Relaxed structures: HfV8Mo2W

Hydrostatic pressure was applied to HfV8Mo2W. The atoms and the lattice relaxed at each pressure.

HfV8Mo2W (P3m1), at 2.5 GPa, relaxed in r2SCAN (VASP):
{"group": "P3m1", "cell": {"a": 4.99, "c": 8.042}, "sites": [["Hf", "1a", 0, 0, 0.9998], ["Mo", "1a", 0, 0, 0.6192], ["Mo", "1c", "2/3", "1/3", 0.126], ["V", "1b", "1/3", "2/3", 0.0624], ["V", "1b", "1/3", "2/3", 0.5613], ["V", "3d", 0.1643, 0.3286, 0.3181], ["V", "3d", 0.5026, 0.0052, 0.8063], ["W", "1c", "2/3", "1/3", 0.5009]]}

HfV8Mo2W (P3m1), at 2.5 GPa, relaxed in PBEsol (VASP):
{"group": "P3m1", "cell": {"a": 4.96, "c": 7.953}, "sites": [["Hf", "1a", 0, 0, 0.9996], ["Mo", "1a", 0, 0, 0.6188], ["Mo", "1c", "2/3", "1/3", 0.126], ["V", "1b", "1/3", "2/3", 0.0628], ["V", "1b", "1/3", "2/3", 0.5616], ["V", "3d", 0.1642, 0.3283, 0.3177], ["V", "3d", 0.5029, 0.0058, 0.8066], ["W", "1c", "2/3", "1/3", 0.5008]]}

HfV8Mo2W (P3m1), at 5 GPa, relaxed in r2SCAN (VASP):
{"group": "P3m1", "cell": {"a": 4.973, "c": 8.008}, "sites": [["Hf", "1a", 0, 0, 0.9997], ["Mo", "1a", 0, 0, 0.6193], ["Mo", "1c", "2/3", "1/3", 0.1259], ["V", "1b", "1/3", "2/3", 0.0624], ["V", "1b", "1/3", "2/3", 0.5614], ["V", "3d", 0.1642, 0.3285, 0.3179], ["V", "3d", 0.5027, 0.0054, 0.8065], ["W", "1c", "2/3", "1/3", 0.5008]]}

HfV8Mo2W (P3m1), at 5 GPa, relaxed in PBEsol (VASP):
{"group": "P3m1", "cell": {"a": 4.943, "c": 7.921}, "sites": [["Hf", "1a", 0, 0, 0.9996], ["Mo", "1a", 0, 0, 0.6189], ["Mo", "1c", "2/3", "1/3", 0.1259], ["V", "1b", "1/3", "2/3", 0.0628], ["V", "1b", "1/3", "2/3", 0.5616], ["V", "3d", 0.1641, 0.3282, 0.3176], ["V", "3d", 0.503, 0.006, 0.8068], ["W", "1c", "2/3", "1/3", 0.5008]]}

HfV8Mo2W (P3m1), at 10 GPa, relaxed in r2SCAN (VASP):
{"group": "P3m1", "cell": {"a": 4.941, "c": 7.946}, "sites": [["Hf", "1a", 0, 0, 0.9997], ["Mo", "1a", 0, 0, 0.6195], ["Mo", "1c", "2/3", "1/3", 0.1256], ["V", "1b", "1/3", "2/3", 0.0625], ["V", "1b", "1/3", "2/3", 0.5615], ["V", "3d", 0.1641, 0.3283, 0.3176], ["V", "3d", 0.5028, 0.0056, 0.8068], ["W", "1c", "2/3", "1/3", 0.5008]]}

HfV8Mo2W (P3m1), at 10 GPa, relaxed in PBEsol (VASP):
{"group": "P3m1", "cell": {"a": 4.912, "c": 7.86}, "sites": [["Hf", "1a", 0, 0, 0.9995], ["Mo", "1a", 0, 0, 0.6191], ["Mo", "1c", "2/3", "1/3", 0.1257], ["V", "1b", "1/3", "2/3", 0.0629], ["V", "1b", "1/3", "2/3", 0.5617], ["V", "3d", 0.164, 0.328, 0.3173], ["V", "3d", 0.5031, 0.0062, 0.807], ["W", "1c", "2/3", "1/3", 0.5007]]}
